Relaxed structures: Hf2TaSe4Te2

In Hf2TaSe4Te2, one Te atom in 8 (next to 3 Hf) was replaced by P, S or As. All runs used one cell of 36 atoms, in which the atoms and the lattice relaxed.

Hf2TaSe4Te2 (P3m1), relaxed in rVV10:
{"group": "P3m1", "cell": {"a": 3.773, "c": 19.335}, "sites": [["Hf", "1a", 0, 0, 0.011], ["Hf", "1a", 0, 0, 0.3296], ["Se", "1b", "1/3", "2/3", 0.2471], ["Se", "1c", "2/3", "1/3", 0.0912], ["Se", "1c", "2/3", "1/3", 0.4126], ["Se", "1c", "2/3", "1/3", 0.7502], ["Ta", "1a", 0, 0, 0.6712], ["Te", "1b", "1/3", "2/3", 0.5756], ["Te", "1b", "1/3", "2/3", 0.9114]]}

Hf2TaSe4Te2 (P3m1), relaxed in HSE06+D3(BJ):
{"group": "P3m1", "cell": {"a": 3.661, "c": 18.493}, "sites": [["Hf", "1a", 0, 0, 0.6694], ["Hf", "1a", 0, 0, 0.991], ["Se", "1b", "1/3", "2/3", 0.7551], ["Se", "1c", "2/3", "1/3", 0.2462], ["Se", "1c", "2/3", "1/3", 0.583], ["Se", "1c", "2/3", "1/3", 0.9073], ["Ta", "1a", 0, 0, 0.3282], ["Te", "1b", "1/3", "2/3", 0.0933], ["Te", "1b", "1/3", "2/3", 0.4264]]}

P substituting for Te (next to 3 Hf) in Hf2TaSe4Te2 (P3m1), 1 in 8, relaxed in r2SCAN+D3(BJ):
{"group": "P3m1", "cell": {"a": 7.425, "c": 19.226}, "sites": [["Hf", "1b", "1/3", "2/3", 0.6713], ["Hf", "1b", "1/3", "2/3", 0.9904], ["Hf", "3d", 0.3199, 0.1599, 0.9936], ["Hf", "3d", 0.3334, 0.1667, 0.6711], ["P", "1a", 0, 0, 0.0698], ["Se", "1a", 0, 0, 0.7526], ["Se", "1c", "2/3", "1/3", 0.2496], ["Se", "1c", "2/3", "1/3", 0.5887], ["Se", "1c", "2/3", "1/3", 0.9154], ["Se", "3d", 0.1662, 0.3323, 0.2486], ["Se", "3d", 0.1667, 0.3334, 0.5888], ["Se", "3d", 0.1689, 0.3378, 0.9108], ["Se", "3d", 0.5002, 0.0003, 0.7526], ["Ta", "1b", "1/3", "2/3", 0.3264], ["Ta", "3d", 0.3321, 0.166, 0.327], ["Te", "1a", 0, 0, 0.422], ["Te", "3d", 0.0003, 0.5002, 0.4215], ["Te", "3d", 0.0007, 0.5003, 0.0907]]}

P substituting for Te (next to 3 Hf) in Hf2TaSe4Te2 (P3m1), 1 in 8, relaxed in rVV10:
{"group": "P3m1", "cell": {"a": 7.516, "c": 19.276}, "sites": [["Hf", "1b", "1/3", "2/3", 0.6715], ["Hf", "1b", "1/3", "2/3", 0.9895], ["Hf", "3d", 0.3191, 0.1596, 0.9932], ["Hf", "3d", 0.3334, 0.1667, 0.6711], ["P", "1a", 0, 0, 0.0701], ["Se", "1a", 0, 0, 0.754], ["Se", "1c", "2/3", "1/3", 0.2489], ["Se", "1c", "2/3", "1/3", 0.5874], ["Se", "1c", "2/3", "1/3", 0.9139], ["Se", "3d", 0.1662, 0.3324, 0.2473], ["Se", "3d", 0.1667, 0.3334, 0.5875], ["Se", "3d", 0.1689, 0.3378, 0.9089], ["Se", "3d", 0.5002, 0.0004, 0.754], ["Ta", "1b", "1/3", "2/3", 0.3268], ["Ta", "3d", 0.3309, 0.1655, 0.3274], ["Te", "1a", 0, 0, 0.4244], ["Te", "3d", 0.0002, 0.5001, 0.4235], ["Te", "3d", 0.0007, 0.5003, 0.0916]]}

P substituting for Te (next to 3 Hf) in Hf2TaSe4Te2 (P3m1), 1 in 8, relaxed in HSE06+D3(BJ):
{"group": "P3m1", "cell": {"a": 7.284, "c": 18.446}, "sites": [["Hf", "1b", "1/3", "2/3", 0.6704], ["Hf", "1b", "1/3", "2/3", 0.9913], ["Hf", "3d", 0.3206, 0.1603, 0.9948], ["Hf", "3d", 0.3334, 0.1667, 0.67], ["P", "1a", 0, 0, 0.0765], ["Se", "1a", 0, 0, 0.7562], ["Se", "1c", "2/3", "1/3", 0.2456], ["Se", "1c", "2/3", "1/3", 0.5828], ["Se", "1c", "2/3", "1/3", 0.9118], ["Se", "3d", 0.1657, 0.3314, 0.2439], ["Se", "3d", 0.1667, 0.3335, 0.583], ["Se", "3d", 0.1685, 0.3371, 0.9072], ["Se", "3d", 0.5003, 0.0005, 0.7562], ["Ta", "1b", "1/3", "2/3", 0.3262], ["Ta", "3d", 0.3315, 0.1657, 0.3273], ["Te", "1a", 0, 0, 0.4268], ["Te", "3d", 0.0006, 0.5003, 0.4258], ["Te", "3d", 0.0006, 0.5003, 0.0961]]}

S substituting for Te (next to 3 Hf) in Hf2TaSe4Te2 (P3m1), 1 in 8, relaxed in r2SCAN+D3(BJ):
{"group": "P3m1", "cell": {"a": 7.434, "c": 19.263}, "sites": [["Hf", "1b", "1/3", "2/3", 0.6709], ["Hf", "1b", "1/3", "2/3", 0.9914], ["Hf", "3d", 0.3267, 0.1633, 0.9925], ["Hf", "3d", 0.3334, 0.1667, 0.6709], ["S", "1a", 0, 0, 0.065], ["Se", "1a", 0, 0, 0.7524], ["Se", "1c", "2/3", "1/3", 0.2504], ["Se", "1c", "2/3", "1/3", 0.5889], ["Se", "1c", "2/3", "1/3", 0.9137], ["Se", "3d", 0.1662, 0.3325, 0.2498], ["Se", "3d", 0.1666, 0.3333, 0.589], ["Se", "3d", 0.1679, 0.3358, 0.9114], ["Se", "3d", 0.5, 0.0001, 0.7523], ["Ta", "1b", "1/3", "2/3", 0.3274], ["Ta", "3d", 0.3329, 0.1665, 0.328], ["Te", "1a", 0, 0, 0.4223], ["Te", "3d", 0.0003, 0.5002, 0.422], ["Te", "3d", 0.5003, 0.0007, 0.0898]]}

S substituting for Te (next to 3 Hf) in Hf2TaSe4Te2 (P3m1), 1 in 8, relaxed in rVV10:
{"group": "P3m1", "cell": {"a": 7.521, "c": 19.296}, "sites": [["Hf", "1b", "1/3", "2/3", 0.6711], ["Hf", "1b", "1/3", "2/3", 0.9906], ["Hf", "3d", 0.3264, 0.1632, 0.9922], ["Hf", "3d", 0.3334, 0.1667, 0.671], ["S", "1a", 0, 0, 0.0656], ["Se", "1a", 0, 0, 0.754], ["Se", "1c", "2/3", "1/3", 0.2494], ["Se", "1c", "2/3", "1/3", 0.5875], ["Se", "1c", "2/3", "1/3", 0.9122], ["Se", "3d", 0.1662, 0.3324, 0.2483], ["Se", "3d", 0.1666, 0.3333, 0.5876], ["Se", "3d", 0.1678, 0.3356, 0.9095], ["Se", "3d", 0.5001, 0.0001, 0.7539], ["Ta", "1b", "1/3", "2/3", 0.3275], ["Ta", "3d", 0.332, 0.166, 0.3282], ["Te", "1a", 0, 0, 0.4246], ["Te", "3d", 0.0003, 0.5001, 0.424], ["Te", "3d", 0.5002, 0.0005, 0.0911]]}

S substituting for Te (next to 3 Hf) in Hf2TaSe4Te2 (P3m1), 1 in 8, relaxed in HSE06+D3(BJ):
{"group": "P3m1", "cell": {"a": 7.298, "c": 18.459}, "sites": [["Hf", "1b", "1/3", "2/3", 0.67], ["Hf", "1b", "1/3", "2/3", 0.9925], ["Hf", "3d", 0.3269, 0.1635, 0.9938], ["Hf", "3d", 0.3334, 0.1667, 0.6699], ["S", "1a", 0, 0, 0.0713], ["Se", "1a", 0, 0, 0.7561], ["Se", "1c", "2/3", "1/3", 0.2463], ["Se", "1c", "2/3", "1/3", 0.583], ["Se", "1c", "2/3", "1/3", 0.9101], ["Se", "3d", 0.166, 0.3319, 0.2451], ["Se", "3d", 0.1667, 0.3334, 0.5832], ["Se", "3d", 0.1676, 0.3352, 0.9078], ["Se", "3d", 0.5001, 0.0002, 0.756], ["Ta", "1b", "1/3", "2/3", 0.3271], ["Ta", "3d", 0.3323, 0.1661, 0.3281], ["Te", "1a", 0, 0, 0.427], ["Te", "3d", 0.0005, 0.5002, 0.4263], ["Te", "3d", 0.5003, 0.0007, 0.0955]]}

As substituting for Te (next to 3 Hf) in Hf2TaSe4Te2 (P3m1), 1 in 8, relaxed in r2SCAN+D3(BJ):
{"group": "P3m1", "cell": {"a": 7.431, "c": 19.224}, "sites": [["As", "1a", 0, 0, 0.0775], ["Hf", "1b", "1/3", "2/3", 0.671], ["Hf", "1b", "1/3", "2/3", 0.9904], ["Hf", "3d", 0.3234, 0.1617, 0.9928], ["Hf", "3d", 0.3334, 0.1667, 0.6708], ["Se", "1a", 0, 0, 0.7523], ["Se", "1c", "2/3", "1/3", 0.2494], ["Se", "1c", "2/3", "1/3", 0.5886], ["Se", "1c", "2/3", "1/3", 0.9147], ["Se", "3d", 0.1661, 0.3321, 0.2486], ["Se", "3d", 0.1667, 0.3333, 0.5887], ["Se", "3d", 0.1683, 0.3367, 0.911], ["Se", "3d", 0.5001, 0.0002, 0.7523], ["Ta", "1b", "1/3", "2/3", 0.3263], ["Ta", "3d", 0.3324, 0.1662, 0.3269], ["Te", "1a", 0, 0, 0.4217], ["Te", "3d", 0.0004, 0.5002, 0.4213], ["Te", "3d", 0.0007, 0.5004, 0.0902]]}

As substituting for Te (next to 3 Hf) in Hf2TaSe4Te2 (P3m1), 1 in 8, relaxed in rVV10:
{"group": "P3m1", "cell": {"a": 7.521, "c": 19.273}, "sites": [["As", "1a", 0, 0, 0.0791], ["Hf", "1b", "1/3", "2/3", 0.6711], ["Hf", "1b", "1/3", "2/3", 0.9896], ["Hf", "3d", 0.3232, 0.1616, 0.9923], ["Hf", "3d", 0.3334, 0.1667, 0.6708], ["Se", "1a", 0, 0, 0.7538], ["Se", "1c", "2/3", "1/3", 0.2486], ["Se", "1c", "2/3", "1/3", 0.5872], ["Se", "1c", "2/3", "1/3", 0.913], ["Se", "3d", 0.166, 0.332, 0.2474], ["Se", "3d", 0.1667, 0.3334, 0.5872], ["Se", "3d", 0.1683, 0.3366, 0.9091], ["Se", "3d", 0.5001, 0.0003, 0.7538], ["Ta", "1b", "1/3", "2/3", 0.3267], ["Ta", "3d", 0.3317, 0.1658, 0.3273], ["Te", "1a", 0, 0, 0.4241], ["Te", "3d", 0.0004, 0.5002, 0.4234], ["Te", "3d", 0.0006, 0.5003, 0.0911]]}

As substituting for Te (next to 3 Hf) in Hf2TaSe4Te2 (P3m1), 1 in 8, relaxed in HSE06+D3(BJ):
{"group": "P3m1", "cell": {"a": 7.289, "c": 18.438}, "sites": [["As", "1a", 0, 0, 0.0844], ["Hf", "1b", "1/3", "2/3", 0.6701], ["Hf", "1b", "1/3", "2/3", 0.9914], ["Hf", "3d", 0.324, 0.162, 0.994], ["Hf", "3d", 0.3334, 0.1667, 0.6698], ["Se", "1a", 0, 0, 0.756], ["Se", "1c", "2/3", "1/3", 0.2452], ["Se", "1c", "2/3", "1/3", 0.5827], ["Se", "1c", "2/3", "1/3", 0.911], ["Se", "3d", 0.1656, 0.3312, 0.2439], ["Se", "3d", 0.1667, 0.3334, 0.5828], ["Se", "3d", 0.168, 0.3361, 0.9073], ["Se", "3d", 0.5002, 0.0004, 0.756], ["Ta", "1b", "1/3", "2/3", 0.326], ["Ta", "3d", 0.332, 0.166, 0.3271], ["Te", "1a", 0, 0, 0.4264], ["Te", "3d", 0.0007, 0.5003, 0.0957], ["Te", "3d", 0.0007, 0.5004, 0.4257]]}
